Sr2Sn2SeS3 (I4/mmm)

Sr2Sn2SeS3 was modelled from CaSnS2 (P4/mmm) by replacing 25% of the S by Se in an ordered pattern, then replacing Ca by Sr.

How was it computed?
We optimised the atoms and lattice with plane-wave r2SCAN in VASP, keeping the symmetry. We then ran the hybrid HSE06 (VASP) on the result. For comparison we relaxed it with PBEsol (VASP).

Computing times, on virtual CPUs of a shared Intel Xeon server
Method | k-points | One run
r2SCAN (VASP) | 7×7×7 | not given
r2SCAN (GPAW) | 7×7×7 | 3.9 min on 8 CPUs
PBEsol (VASP) | 7×7×7 | not given
rSCAN (VASP) | 7×7×7 | not given
mTASK (VASP) | 7×7×7 | not given
HSE06 (VASP) | 4×4×4 | not given
One run is the wall time to compute the 8-atom cell from scratch, at fixed geometry with those k-points, plus any analysis of its bands, orbitals and charges, which differs between methods.

A machine-learned potential finds that this structure, once disturbed, distorts and gains at least 19 meV per atom. The formation energy's elemental references include the S8 molecule.

Where are the atoms?
data_Sr2Sn2SeS3
_symmetry_space_group_name_H-M 'I4/mmm'
_symmetry_Int_Tables_number 139
_cell_length_a 5.985
_cell_length_b 5.985
_cell_length_c 12.009
_cell_angle_alpha 90
_cell_angle_beta 90
_cell_angle_gamma 90
loop_
_atom_site_label
_atom_site_fract_x
_atom_site_fract_y
_atom_site_fract_z
Se1 0 0 0
S1 0 0 0.5
S2 0 0.5 0.25
Sr1 0 0 0.2559
Sn1 0 0.5 0

Sr has 5 S at 2.93 to 2.99 and 1 Se at 3.07 Å; Sn has 4 S at 2.99 to 3.00 and 2 Se at 2.99 Å.

What is known of its stability?
At 0 K, the machine-learned potential PET-MAD-S 1.6 finds it unstable, with imaginary vibration at the zone centre (down to 142i cm⁻¹).

What does the calculation predict?
Method | Band gap (eV) | Formation energy (eV/atom) | Volume per atom (Å³)
r2SCAN | 0.13 | −1.424 | 26.89
HSE06 | 0.33 | n/a | n/a
PBEsol | 0.00 | −1.310 | 25.97

The r2SCAN gap is so narrow that the bands may be crossed or inverted.